Relaxed structures from a DFT study of Al on Zn's site in ZnTe (F-43m)

They can include metastable forms and reference structures, such as a clean host or a free molecule. Learned potentials proposed many of the starting structures, and made any amorphous part.

A periodic cell (AlTe27Zn26, charge +1), relaxed in r2SCAN+rVV10 with forces of up to 0.13 eV/Å left:
54
Lattice="9.1221 0 -9.1221 0 9.1221 -9.1221 9.1221 9.1221 0" pbc="T T T"
Al 9.12 9.115 -18.234
Te 10.648 10.636 -16.701
Te 13.672 13.683 -16.709
Te 16.716 16.7 -16.707
Te 10.637 7.587 -13.661
Te 7.599 10.627 -13.665
Te 13.672 10.655 -13.675
Te 10.636 13.686 -13.671
Te 16.71 13.676 -13.679
Te 13.675 16.717 -13.678
Zn 6.076 6.091 -12.154
Zn 6.075 12.157 -12.154
Zn 9.116 9.115 -12.145
Zn 12.141 12.166 -12.142
Te 10.633 4.558 -10.631
Te 7.593 7.59 -10.637
Te 13.663 7.592 -10.637
Te 4.564 10.626 -10.629
Te 10.63 10.63 -10.636
Te 16.707 10.646 -10.645
Te 7.595 13.66 -10.633
Te 13.674 13.679 -10.639
Te 10.651 16.701 -10.64
Zn 6.048 3.062 -9.075
Zn 3.057 6.052 -9.066
Zn 9.111 6.085 -9.117
Zn 6.088 9.115 -9.113
Zn 12.14 9.115 -9.12
Zn 9.115 12.147 -9.115
Te 7.594 4.559 -7.594
Te 4.569 7.591 -7.591
Te 10.627 7.595 -7.601
Te 7.594 10.631 -7.597
Te 13.664 10.623 -7.601
Te 10.638 13.647 -7.592
Zn 6.06 0.033 -6.058
Zn 3.047 3.028 -6.065
Zn 0.04 6.048 -6.053
Zn 6.072 6.069 -6.06
Zn 12.146 6.099 -6.077
Zn 9.108 9.116 -6.087
Zn 6.083 12.162 -6.087
Zn 9.082 3.061 -6.047
Zn 3.061 9.08 -6.045
Te 4.558 4.54 -4.551
Te 7.586 7.599 -4.56
Te 10.629 10.627 -4.569
Zn 3.054 0.039 -3.053
Zn 0.033 3.063 -3.062
Zn 6.044 9.098 -3.053
Zn 3.043 6.064 -3.035
Zn 9.072 6.068 -3.047
Zn 3.057 3.057 -0.023
Zn 6.054 6.059 -0.029

A periodic cell (AlTe27Zn26, charge -1), relaxed in r2SCAN+rVV10 with forces of up to 0.15 eV/Å left:
54
Lattice="9.1221 0 -9.1221 0 9.1221 -9.1221 9.1221 9.1221 0" pbc="T T T"
Zn 12.059 12.075 -18.132
Zn 15.182 15.195 -18.141
Te 10.438 10.455 -16.921
Te 13.634 13.629 -16.696
Te 16.674 16.727 -16.597
Zn 12.07 9.264 -15.286
Zn 9.228 12.073 -15.295
Zn 15.195 12.181 -15.16
Zn 12.187 15.201 -15.167
Zn 9.123 6.11 -15.149
Zn 6.078 9.16 -15.11
Te 10.673 7.644 -13.672
Te 13.67 10.626 -13.683
Te 7.635 10.688 -13.654
Te 10.661 13.626 -13.719
Te 16.736 13.681 -13.649
Te 13.709 16.722 -13.641
Zn 12.195 12.179 -12.156
Zn 9.207 15.186 -12.173
Zn 9.149 3.084 -12.122
Zn 6.108 6.089 -12.117
Zn 12.176 6.137 -12.121
Zn 9.137 9.146 -12.144
Zn 3.114 9.155 -12.146
Zn 15.245 9.203 -12.113
Zn 6.112 12.192 -12.116
Te 10.746 16.72 -10.676
Te 10.681 4.578 -10.6
Te 7.622 7.619 -10.607
Te 13.699 7.635 -10.582
Te 4.577 10.683 -10.596
Te 10.663 10.659 -10.614
Te 16.776 10.718 -10.571
Te 7.63 13.705 -10.596
Te 13.699 13.682 -10.608
Zn 6.102 3.083 -9.074
Zn 3.074 6.106 -9.098
Zn 9.138 6.09 -9.09
Zn 6.086 9.144 -9.091
Zn 12.171 9.155 -9.074
Zn 9.142 12.178 -9.087
Te 4.558 7.641 -7.558
Te 10.663 7.61 -7.568
Te 7.615 10.658 -7.566
Te 13.698 10.669 -7.55
Te 10.652 13.716 -7.569
Te 7.632 4.574 -7.546
Zn 6.109 6.133 -6.055
Zn 9.157 9.154 -6.059
Zn 3.058 3.093 -6.042
Te 4.589 4.601 -4.517
Te 7.648 7.631 -4.533
Te 10.674 10.667 -4.525
Al 7.999 7.947 -1.103

A periodic cell (AlTe27Zn26, charge -1), relaxed in r2SCAN+rVV10 with forces of up to 0.11 eV/Å left:
54
Lattice="9.1221 0 -9.1221 0 9.1221 -9.1221 9.1221 9.1221 0" pbc="T T T"
Zn 15.23 15.256 -18.119
Te 13.639 13.629 -16.763
Te 16.828 16.822 -16.838
Te 10.527 10.578 -16.632
Zn 15.275 18.161 -15.273
Zn 12.139 9.133 -15.177
Zn 15.18 12.19 -15.193
Zn 12.165 15.166 -15.219
Zn 18.127 15.268 -15.239
Zn 9.075 12.166 -15.149
Te 10.618 7.575 -13.683
Te 7.565 10.617 -13.665
Te 13.678 10.64 -13.676
Te 10.628 13.67 -13.678
Te 16.734 13.659 -13.671
Te 13.724 16.67 -13.734
Zn 9.118 9.12 -12.164
Zn 12.152 12.162 -12.152
Zn 9.1 15.185 -12.156
Zn 15.208 15.175 -12.163
Zn 12.203 18.155 -12.194
Zn 12.144 6.11 -12.14
Zn 15.187 9.137 -12.132
Zn 18.212 12.118 -12.104
Zn 6.096 12.162 -12.139
Te 4.578 10.608 -10.658
Te 10.675 16.626 -10.653
Te 10.61 4.598 -10.627
Te 7.586 7.587 -10.639
Te 13.684 7.579 -10.617
Te 10.626 10.634 -10.629
Te 16.65 10.614 -10.552
Te 7.573 13.694 -10.611
Te 13.677 13.664 -10.627
Zn 12.059 2.949 -9.116
Zn 6.032 3.047 -9.071
Zn 3.048 6.048 -9.085
Zn 9.099 6.101 -9.098
Zn 6.082 9.122 -9.117
Zn 12.165 9.123 -9.116
Zn 9.111 12.18 -9.109
Te 7.573 4.567 -7.572
Te 4.546 7.604 -7.586
Te 10.637 7.591 -7.586
Te 7.586 10.64 -7.585
Te 13.666 10.62 -7.566
Te 10.611 13.687 -7.568
Zn 9.121 9.129 -6.072
Zn 12.148 12.165 -6.084
Zn 6.056 6.097 -6.048
Te 10.657 10.618 -4.563
Te 4.543 4.551 -4.535
Te 7.591 7.607 -4.539
Al 1.137 1.094 -1.134

A periodic cell (AlTe64Zn63, charge +1), relaxed in r2SCAN+rVV10:
128
Lattice="-12.1628 0 12.1628 0 12.1628 12.1628 -12.1628 12.1628 0" pbc="T T T"
Al 0 0 0.001
Zn -3.067 3.068 0.035
Zn -6.082 6.084 0.011
Zn -9.097 9.096 0.039
Zn -6.086 3.048 3.049
Zn -3.049 6.087 3.05
Zn -3.062 0.035 3.064
Zn -0.034 3.069 3.069
Zn -9.112 6.072 3.051
Zn -12.124 9.095 3.066
Zn -6.075 9.115 3.051
Zn -9.096 12.131 3.069
Te -4.562 4.56 4.564
Te -7.6 7.599 4.564
Te -10.642 10.641 4.573
Te -13.681 13.681 4.573
Zn -6.08 0.011 6.081
Zn -9.114 3.049 6.077
Zn -3.049 3.049 6.088
Zn -12.153 6.084 6.082
Zn -6.081 6.081 6.083
Zn -0.011 6.086 6.085
Zn -15.201 9.127 6.088
Zn -9.113 9.114 6.089
Zn -3.049 9.115 6.077
Zn -12.162 12.163 6.102
Zn -6.081 12.155 6.083
Zn -9.125 15.204 6.089
Te -7.6 4.56 7.602
Te -10.641 7.602 7.605
Te -4.562 7.599 7.602
Te -13.684 10.64 7.606
Te -7.603 10.64 7.605
Te -16.722 13.683 7.604
Te -10.64 13.683 7.606
Te -13.683 16.721 7.604
Zn -9.097 0.037 9.098
Zn -6.076 3.049 9.115
Zn -12.129 3.07 9.095
Zn -15.202 6.09 9.125
Zn -9.114 6.087 9.115
Zn -3.049 6.076 9.115
Zn -18.238 9.127 9.125
Zn -12.161 9.125 9.125
Zn -6.087 9.115 9.115
Zn -0.034 9.102 9.101
Zn -3.065 12.132 9.099
Zn -15.202 12.166 9.125
Zn -9.125 12.162 9.125
Zn -12.165 15.202 9.124
Zn -6.089 15.204 9.125
Zn -9.125 18.239 9.125
Te -10.643 4.57 10.645
Te -13.684 7.603 10.642
Te -7.603 7.602 10.643
Te -16.721 10.64 10.642
Te -10.643 10.642 10.644
Te -4.57 10.641 10.644
Te -19.754 13.681 10.646
Te -13.683 13.682 10.644
Te -7.605 13.684 10.642
Te -16.722 16.721 10.643
Te -10.641 16.719 10.641
Te -13.682 19.752 10.644
Zn -9.097 3.067 12.13
Zn -3.064 9.1 12.13
Zn -12.163 6.102 12.163
Zn -6.081 6.084 12.154
Zn -15.202 9.125 12.165
Zn -9.125 9.125 12.161
Zn -18.224 12.164 12.165
Zn -12.163 12.165 12.163
Zn -6.101 12.164 12.162
Zn -15.202 15.202 12.161
Zn -9.125 15.203 12.165
Zn -12.165 18.224 12.162
Te -13.682 4.57 13.683
Te -16.721 7.602 13.685
Te -10.641 7.604 13.685
Te -19.754 10.642 13.685
Te -13.683 10.642 13.684
Te -7.604 10.64 13.685
Te -22.802 13.683 13.687
Te -16.721 13.684 13.687
Te -10.643 13.682 13.684
Te -4.571 13.681 13.683
Te -19.764 16.723 13.686
Te -13.685 16.719 13.686
Te -7.602 16.72 13.684
Te -10.642 19.747 13.684
Te -16.722 19.765 13.686
Te -13.682 22.8 13.687
Zn -9.125 6.09 15.202
Zn -12.165 9.126 15.202
Zn -6.087 9.127 15.202
Zn -15.202 12.162 15.202
Zn -9.124 12.166 15.202
Zn -18.238 15.204 15.202
Zn -12.161 15.203 15.202
Zn -15.202 18.239 15.202
Te -13.684 7.602 16.723
Te -16.722 10.641 16.724
Te -10.641 10.64 16.721
Te -19.764 13.685 16.726
Te -13.685 13.684 16.722
Te -7.603 13.682 16.724
Te -22.804 16.723 16.726
Te -16.724 16.724 16.726
Te -10.642 16.72 16.724
Te -19.765 19.765 16.724
Te -13.684 19.764 16.724
Te -16.721 22.803 16.723
Zn -9.125 9.127 18.239
Zn -12.165 12.164 18.225
Zn -15.202 15.204 18.237
Zn -18.245 18.25 18.245
Te -13.683 10.642 19.756
Te -16.722 13.685 19.767
Te -10.644 13.681 19.755
Te -19.763 16.723 19.765
Te -13.685 16.723 19.765
Te -22.803 19.765 19.768
Te -16.723 19.765 19.766
Te -19.765 22.803 19.766
Te -13.684 13.684 22.804
Te -16.723 16.723 22.804
Te -19.765 19.764 22.805
Te -22.801 22.801 22.806

A periodic cell (AlTe64Zn63, charge -1), relaxed in r2SCAN+rVV10:
128
Lattice="-12.1628 0 12.1628 0 12.1628 12.1628 -12.1628 12.1628 0" pbc="T T T"
Zn -6.079 3.045 3.038
Zn -9.129 6.093 3.035
Zn -12.167 9.117 3.067
Zn -15.23 12.175 3.088
Te -10.633 10.656 4.548
Te -4.561 4.566 4.562
Te -7.604 7.607 4.559
Te -13.677 13.698 4.556
Zn -9.126 3.044 6.085
Zn -3.035 3.038 6.074
Zn -6.08 6.095 6.083
Zn -15.207 9.123 6.083
Zn -9.135 9.138 6.069
Zn -12.169 12.164 6.061
Te -7.601 4.565 7.602
Te -10.647 7.602 7.598
Te -4.558 7.607 7.605
Te -13.682 10.644 7.602
Te -7.607 10.644 7.597
Te -16.727 13.68 7.599
Te -10.647 13.68 7.599
Te -13.685 16.72 7.595
Zn -6.089 3.038 9.127
Zn -12.153 3.07 9.116
Zn -15.205 6.083 9.122
Zn -9.13 6.081 9.128
Zn -18.244 9.122 9.12
Zn -12.166 9.125 9.12
Zn -6.095 9.13 9.125
Zn -21.239 12.173 9.098
Zn -15.206 12.163 9.12
Zn -9.123 12.169 9.119
Zn -12.161 15.207 9.118
Zn -15.202 18.234 9.124
Te -13.682 7.603 10.643
Te -7.608 7.598 10.643
Te -16.724 10.644 10.642
Te -10.644 10.645 10.644
Te -19.769 13.697 10.648
Te -13.683 13.684 10.643
Te -7.607 13.687 10.643
Te -16.73 16.72 10.64
Te -10.642 16.72 10.643
Te -13.686 19.74 10.64
Te -10.628 4.559 10.65
Te -4.597 10.642 10.655
Al -1.106 11.032 11.059
Zn -15.21 3.07 12.173
Zn -12.167 6.066 12.159
Zn -6.117 6.051 12.166
Zn -21.262 9.117 12.162
Zn -15.205 9.124 12.159
Zn -9.124 9.123 12.165
Zn -18.264 12.163 12.157
Zn -12.163 12.168 12.162
Zn -6.097 12.167 12.17
Zn -21.376 15.117 12.237
Zn -15.208 15.207 12.164
Zn -9.122 15.209 12.161
Zn -12.167 18.241 12.159
Zn -15.214 21.284 12.208
Te -22.956 13.536 13.531
Te -13.675 4.559 13.698
Te -16.727 7.602 13.679
Te -10.644 7.599 13.681
Te -13.682 10.645 13.682
Te -7.609 10.642 13.689
Te -19.776 10.655 13.694
Te -16.726 13.681 13.678
Te -10.642 13.685 13.684
Te -4.564 13.683 13.685
Te -19.794 16.692 13.667
Te -13.683 16.72 13.684
Te -7.601 16.727 13.684
Te -16.76 19.728 13.684
Te -10.647 19.767 13.681
Te -13.716 22.799 13.782
Zn -21.373 12.252 15.113
Zn -24.25 15.117 15.111
Zn -15.197 6.08 15.196
Zn -18.255 9.136 15.192
Zn -12.16 9.122 15.201
Zn -15.207 12.169 15.202
Zn -9.12 12.164 15.205
Zn -18.268 15.198 15.197
Zn -12.165 15.209 15.204
Zn -21.292 18.219 15.195
Zn -15.217 18.238 15.203
Zn -18.254 21.271 15.203
Te -13.682 7.598 16.718
Te -16.728 10.643 16.719
Te -10.637 10.641 16.716
Te -19.787 13.665 16.702
Te -13.684 13.687 16.719
Te -7.601 13.686 16.724
Te -22.82 16.691 16.694
Te -16.733 16.709 16.718
Te -10.643 16.727 16.725
Te -19.772 19.745 16.716
Te -13.696 19.749 16.731
Te -16.745 22.793 16.734
Zn -12.159 6.05 18.207
Zn -15.201 9.129 18.231
Zn -18.262 12.173 18.226
Zn -12.155 12.167 18.228
Zn -6.086 12.158 18.242
Zn -21.291 15.198 18.221
Zn -15.217 15.198 18.247
Zn -18.249 18.233 18.239
Zn -12.174 18.245 18.246
Zn -21.285 21.27 18.233
Te -13.669 10.64 19.729
Te -22.803 19.726 19.727
Te -19.756 22.792 19.745
Te -16.732 13.664 19.756
Te -10.641 13.683 19.763
Te -19.769 16.709 19.756
Te -13.692 16.725 19.758
Te -16.728 19.759 19.76
Zn -15.169 12.189 21.317
Zn -18.241 15.198 21.272
Zn -21.284 18.237 21.272
Zn -24.28 21.279 21.272
Te -13.663 13.768 22.826
Te -16.731 16.725 22.798
Te -19.76 19.751 22.794
Te -22.709 22.797 22.772
Zn -18.243 18.245 24.315

A periodic cell (AlTe64Zn63, net moment 1 μB), relaxed in r2SCAN+rVV10:
128
Lattice="-12.1628 0 12.1628 0 12.1628 12.1628 -12.1628 12.1628 0" pbc="T T T"
Zn -3.06 3.056 0.026
Zn -6.071 6.07 0.003
Zn -0.024 3 3.014
Zn -6.096 3.058 3.048
Zn -9.126 6.098 3.038
Zn -3.04 6.087 3.049
Zn -9.148 12.142 3.013
Zn -12.173 9.1 3.091
Zn -3.133 0.025 3.155
Te -4.562 4.562 4.565
Te -7.599 7.606 4.565
Te -10.646 10.64 4.572
Te -13.697 13.69 4.59
Zn -6.081 0.004 6.081
Zn -9.117 3.055 6.071
Zn -3.043 3.064 6.104
Zn -12.161 6.07 6.093
Zn -6.076 6.093 6.088
Zn -9.119 9.125 6.088
Zn -12.171 12.166 6.091
Zn -9.13 15.191 6.07
Te -7.598 4.561 7.602
Te -10.644 7.599 7.605
Te -4.553 7.607 7.611
Te -13.691 10.637 7.6
Te -7.6 10.644 7.608
Te -16.726 13.683 7.598
Te -10.644 13.681 7.606
Te -13.678 16.737 7.616
Zn -9.008 0.022 9.029
Zn -12.138 3.055 9.105
Zn -6.057 3.064 9.118
Zn -15.199 6.074 9.126
Zn -9.115 6.088 9.123
Zn -12.166 9.127 9.122
Zn -6.073 9.131 9.131
Zn -15.206 12.166 9.119
Zn -9.123 12.166 9.127
Zn -3.044 12.159 9.121
Zn -12.162 15.208 9.126
Zn -6.085 15.201 9.123
Zn -15.182 18.272 9.143
Te -10.642 4.562 10.643
Te -13.684 7.601 10.641
Te -7.599 7.603 10.648
Te -16.724 10.636 10.634
Te -10.644 10.64 10.645
Te -19.735 13.689 10.626
Te -13.684 13.68 10.642
Te -7.602 13.682 10.647
Te -16.709 16.737 10.648
Te -10.64 16.727 10.644
Te -4.556 10.647 10.661
Te -13.663 19.801 10.665
Zn -9.145 2.999 12.135
Al -12.256 24.093 12.069
Zn -12.162 6.091 12.162
Zn -21.234 9.097 12.155
Zn -15.204 9.126 12.16
Zn -9.12 9.128 12.167
Zn -18.233 12.164 12.153
Zn -12.161 12.168 12.165
Zn -6.084 12.171 12.177
Zn -15.2 15.207 12.164
Zn -9.122 15.209 12.165
Zn -18.265 18.222 12.168
Zn -12.158 18.253 12.169
Zn -15.229 21.276 12.199
Te -22.879 13.598 13.607
Te -13.682 4.563 13.682
Te -16.72 7.598 13.682
Te -10.64 7.602 13.685
Te -19.75 10.639 13.68
Te -13.681 10.64 13.682
Te -7.598 10.64 13.692
Te -16.72 13.68 13.681
Te -10.638 13.681 13.688
Te -4.572 13.687 13.706
Te -19.797 16.68 13.675
Te -13.682 16.726 13.686
Te -7.607 16.732 13.684
Te -16.75 19.737 13.695
Te -10.645 19.79 13.681
Te -13.817 22.773 13.854
Zn -9.131 6.06 15.193
Zn -18.236 9.123 15.208
Zn -12.158 9.128 15.206
Zn -15.199 12.166 15.203
Zn -9.116 12.167 15.21
Zn -18.255 15.191 15.196
Zn -12.161 15.208 15.204
Zn -15.212 18.234 15.212
Zn -18.258 21.274 15.215
Te -13.678 7.604 16.727
Te -16.718 10.644 16.727
Te -10.633 10.639 16.728
Te -19.79 13.665 16.698
Te -13.678 13.682 16.724
Te -7.596 13.684 16.73
Te -22.812 16.682 16.693
Te -16.735 16.702 16.721
Te -10.642 16.73 16.72
Te -19.776 19.733 16.715
Te -13.692 19.735 16.749
Te -16.769 22.779 16.767
Zn -18.253 12.166 18.235
Zn -12.15 12.169 18.242
Zn -15.204 15.2 18.241
Zn -24.32 18.223 18.224
Zn -18.247 18.232 18.242
Zn -21.276 21.273 18.233
Zn -15.195 9.131 18.254
Zn -15.212 21.277 18.253
Te -22.796 19.736 19.741
Te -19.72 22.778 19.718
Te -13.665 10.647 19.773
Te -16.726 13.679 19.764
Te -10.622 13.685 19.758
Te -19.768 16.703 19.754
Te -13.687 16.713 19.765
Te -16.72 19.741 19.767
Zn -21.277 18.233 21.277
Zn -24.292 21.276 21.264
Zn -18.236 21.276 21.276
Te -22.633 22.771 22.672
Te -13.693 13.717 22.797
Te -16.722 16.715 22.802
Te -19.74 19.734 22.796

A periodic cell (AlTe27Zn26, charge +1), relaxed in HSE06:
54
Lattice="9.1221 0 -9.1221 0 9.1221 -9.1221 9.1221 9.1221 0" pbc="T T T"
Al 18.238 18.237 -18.235
Te 10.633 10.628 -16.716
Te 13.675 13.679 -16.71
Te 16.723 16.713 -16.72
Te 10.638 7.59 -13.663
Te 7.6 10.628 -13.665
Te 13.674 10.647 -13.674
Te 10.639 13.681 -13.672
Te 16.71 13.676 -13.678
Te 13.675 16.713 -13.677
Zn 6.078 6.089 -12.151
Zn 6.073 12.158 -12.156
Zn 9.117 9.115 -12.142
Zn 12.145 12.161 -12.145
Te 10.632 4.558 -10.631
Te 7.594 7.591 -10.635
Te 13.664 7.593 -10.636
Te 4.564 10.628 -10.628
Te 10.633 10.632 -10.636
Te 16.72 10.629 -10.631
Te 7.595 13.66 -10.633
Te 13.674 13.677 -10.64
Te 10.633 16.716 -10.628
Zn 6.052 3.06 -9.078
Zn 3.055 6.057 -9.071
Zn 9.113 6.089 -9.115
Zn 6.088 9.115 -9.112
Zn 12.14 9.117 -9.117
Zn 9.115 12.146 -9.114
Te 7.596 4.559 -7.595
Te 4.565 7.592 -7.59
Te 10.63 7.593 -7.597
Te 7.592 10.632 -7.595
Te 13.665 10.625 -7.601
Te 10.636 13.655 -7.595
Zn 6.058 0.034 -6.055
Zn 3.042 3.033 -6.068
Zn 0.036 6.055 -6.053
Zn 6.071 6.069 -6.064
Zn 12.148 6.093 -6.078
Zn 9.11 9.118 -6.087
Zn 6.081 12.159 -6.082
Zn 9.081 3.062 -6.047
Zn 3.058 9.084 -6.047
Te 4.554 4.542 -4.552
Te 7.59 7.595 -4.563
Te 10.629 10.627 -4.566
Zn 3.054 0.036 -3.051
Zn 0.029 3.06 -3.057
Zn 6.051 9.091 -3.052
Zn 3.041 6.067 -3.035
Zn 9.075 6.065 -3.048
Zn 3.057 3.059 -0.024
Zn 6.055 6.061 -0.029

A periodic cell (AlTe27Zn26, charge -1), relaxed in HSE06:
54
Lattice="9.1221 0 -9.1221 0 9.1221 -9.1221 9.1221 9.1221 0" pbc="T T T"
Zn 12.057 12.073 -18.131
Zn 15.182 15.191 -18.141
Te 10.446 10.452 -16.911
Te 13.633 13.626 -16.694
Te 16.677 16.728 -16.603
Zn 12.07 9.256 -15.283
Zn 9.227 12.072 -15.297
Zn 9.126 6.11 -15.152
Zn 15.196 12.18 -15.158
Zn 12.186 15.202 -15.166
Zn 6.08 9.163 -15.118
Te 10.669 7.639 -13.669
Te 13.667 10.627 -13.684
Te 7.635 10.686 -13.654
Te 10.66 13.626 -13.718
Te 16.738 13.682 -13.647
Te 13.705 16.723 -13.642
Zn 12.195 12.179 -12.154
Zn 9.21 15.187 -12.171
Zn 9.15 3.08 -12.121
Zn 6.107 6.091 -12.118
Zn 12.175 6.137 -12.121
Zn 9.137 9.146 -12.143
Zn 3.106 9.159 -12.144
Zn 15.243 9.203 -12.113
Zn 6.11 12.19 -12.119
Te 10.743 16.724 -10.669
Te 10.681 4.579 -10.603
Te 7.622 7.617 -10.607
Te 13.695 7.632 -10.581
Te 4.576 10.683 -10.597
Te 10.662 10.662 -10.613
Te 16.773 10.718 -10.574
Te 7.63 13.699 -10.599
Te 13.702 13.682 -10.61
Zn 6.104 3.08 -9.075
Zn 3.073 6.108 -9.099
Zn 9.139 6.089 -9.09
Zn 6.086 9.144 -9.091
Zn 12.17 9.155 -9.075
Zn 9.142 12.179 -9.087
Te 4.561 7.636 -7.56
Te 10.663 7.611 -7.567
Te 7.615 10.661 -7.567
Te 13.694 10.671 -7.553
Te 10.653 13.715 -7.572
Te 7.628 4.578 -7.547
Zn 6.108 6.133 -6.053
Zn 9.156 9.155 -6.059
Zn 3.059 3.094 -6.041
Te 4.588 4.602 -4.516
Te 7.649 7.63 -4.536
Te 10.673 10.669 -4.529
Al 8.016 7.968 -1.087

A periodic cell (AlTe27Zn26, net moment 1 μB), relaxed in HSE06:
54
Lattice="9.1221 0 -9.1221 0 9.1221 -9.1221 9.1221 9.1221 0" pbc="T T T"
Zn 15.175 15.206 -18.19
Te 10.533 10.518 -16.819
Te 13.639 13.629 -16.726
Te 16.587 16.705 -16.546
Zn 9.101 6.072 -15.151
Zn 12.122 9.11 -15.229
Zn 15.185 12.15 -15.195
Zn 12.148 15.182 -15.201
Te 10.63 7.597 -13.662
Te 13.655 10.607 -13.694
Te 10.623 13.63 -13.71
Te 16.713 13.643 -13.662
Te 13.676 16.677 -13.674
Te 7.589 10.661 -13.646
Zn 12.155 12.153 -12.166
Zn 9.163 15.209 -12.17
Zn 6.084 6.066 -12.145
Zn 12.17 6.1 -12.14
Zn 9.111 9.131 -12.145
Zn 15.202 9.13 -12.147
Zn 6.107 12.226 -12.123
Te 10.811 16.702 -10.76
Te 10.639 4.562 -10.63
Te 7.594 7.592 -10.635
Te 13.687 7.609 -10.612
Te 10.634 10.643 -10.627
Te 16.728 10.649 -10.617
Te 4.586 10.661 -10.639
Te 13.689 13.643 -10.639
Te 7.624 13.742 -10.604
Al 9.01 17.96 -9.221
Zn 6.077 3.045 -9.087
Zn 3.082 6.07 -9.126
Zn 9.118 6.089 -9.11
Zn 6.085 9.13 -9.116
Zn 12.156 9.135 -9.101
Zn 9.12 12.179 -9.109
Te 7.598 4.562 -7.587
Te 4.569 7.597 -7.597
Te 10.639 7.596 -7.588
Te 7.603 10.643 -7.594
Te 13.662 10.657 -7.577
Te 10.625 13.725 -7.604
Zn 9.104 2.991 -6.114
Zn 3.023 3.09 -6.081
Zn 6.091 6.102 -6.057
Zn 9.127 9.134 -6.071
Zn 5.999 0.049 -5.978
Te 10.651 10.655 -4.564
Te 4.562 4.575 -4.546
Te 7.617 7.609 -4.538
Zn 3.13 0.049 -3.105
Zn 0.017 3.042 -3.027
Zn 2.993 2.991 -0.005

A periodic cell (AlTe27Zn26, charge +1), relaxed in DD-RSH-CAM:
54
Lattice="9.1221 0 -9.1221 0 9.1221 -9.1221 9.1221 9.1221 0" pbc="T T T"
Al 18.239 18.238 -18.234
Te 10.625 10.62 -16.724
Te 13.675 13.681 -16.709
Te 16.732 16.722 -16.728
Te 10.638 7.591 -13.663
Te 7.601 10.627 -13.665
Te 13.673 10.649 -13.674
Te 10.639 13.683 -13.672
Te 16.709 13.677 -13.678
Te 13.675 16.714 -13.677
Zn 6.077 6.088 -12.152
Zn 6.073 12.157 -12.156
Zn 9.117 9.114 -12.142
Zn 12.144 12.162 -12.145
Te 10.632 4.558 -10.63
Te 7.594 7.591 -10.636
Te 13.664 7.595 -10.636
Te 4.564 10.628 -10.627
Te 10.633 10.632 -10.637
Te 16.729 10.622 -10.622
Te 7.596 13.66 -10.632
Te 13.674 13.678 -10.641
Te 10.626 16.724 -10.62
Zn 6.053 3.058 -9.08
Zn 3.053 6.059 -9.073
Zn 9.113 6.088 -9.115
Zn 6.088 9.114 -9.112
Zn 12.139 9.116 -9.118
Zn 9.115 12.144 -9.114
Te 7.597 4.559 -7.596
Te 4.566 7.593 -7.59
Te 10.629 7.593 -7.597
Te 7.591 10.633 -7.595
Te 13.665 10.624 -7.603
Te 10.636 13.654 -7.595
Zn 6.061 0.031 -6.058
Zn 3.042 3.031 -6.068
Zn 0.035 6.056 -6.056
Zn 6.071 6.068 -6.064
Zn 12.148 6.092 -6.078
Zn 9.11 9.117 -6.088
Zn 6.081 12.159 -6.083
Zn 9.084 3.059 -6.049
Zn 3.056 9.085 -6.049
Te 4.554 4.542 -4.552
Te 7.59 7.597 -4.562
Te 10.628 10.626 -4.566
Zn 0.027 3.058 -3.055
Zn 6.052 9.093 -3.05
Zn 3.052 0.034 -3.049
Zn 3.041 6.066 -3.035
Zn 9.076 6.067 -3.046
Zn 3.055 3.057 -0.022
Zn 6.057 6.062 -0.028

A periodic cell (AlTe27Zn26, charge -1), relaxed in DD-RSH-CAM:
54
Lattice="9.1221 0 -9.1221 0 9.1221 -9.1221 9.1221 9.1221 0" pbc="T T T"
Zn 12.038 12.055 -18.119
Zn 15.186 15.194 -18.131
Te 10.396 10.401 -16.96
Te 13.628 13.621 -16.699
Te 16.705 16.758 -16.626
Zn 12.052 9.268 -15.301
Zn 9.239 12.053 -15.315
Zn 9.126 6.119 -15.159
Zn 15.195 12.179 -15.157
Zn 12.187 15.202 -15.166
Zn 6.088 9.165 -15.124
Te 10.676 7.643 -13.675
Te 13.663 10.62 -13.688
Te 7.639 10.694 -13.658
Te 10.656 13.62 -13.724
Te 16.744 13.681 -13.648
Te 13.707 16.727 -13.641
Zn 12.196 12.178 -12.155
Zn 9.219 15.19 -12.168
Zn 9.149 3.072 -12.112
Zn 6.109 6.088 -12.117
Zn 12.177 6.14 -12.12
Zn 9.138 9.145 -12.148
Zn 3.1 9.161 -12.136
Zn 15.248 9.213 -12.108
Zn 6.112 12.193 -12.117
Te 10.688 4.576 -10.602
Te 7.623 7.619 -10.606
Te 13.704 7.635 -10.58
Te 4.573 10.691 -10.593
Te 10.661 10.662 -10.615
Te 7.632 13.708 -10.597
Te 13.701 13.682 -10.603
Te 10.72 16.753 -10.642
Te 16.805 10.694 -10.542
Zn 6.113 3.071 -9.075
Zn 3.066 6.116 -9.098
Zn 9.139 6.084 -9.09
Zn 6.082 9.143 -9.091
Zn 12.171 9.154 -9.076
Zn 9.141 12.179 -9.088
Te 4.555 7.64 -7.553
Te 10.662 7.61 -7.568
Te 7.614 10.661 -7.567
Te 13.696 10.672 -7.554
Te 10.652 13.718 -7.573
Te 7.63 4.574 -7.54
Zn 6.109 6.136 -6.051
Zn 9.155 9.154 -6.058
Zn 3.059 3.094 -6.042
Te 4.589 4.604 -4.516
Te 7.651 7.632 -4.528
Te 10.672 10.67 -4.527
Al 8.017 7.968 -1.087
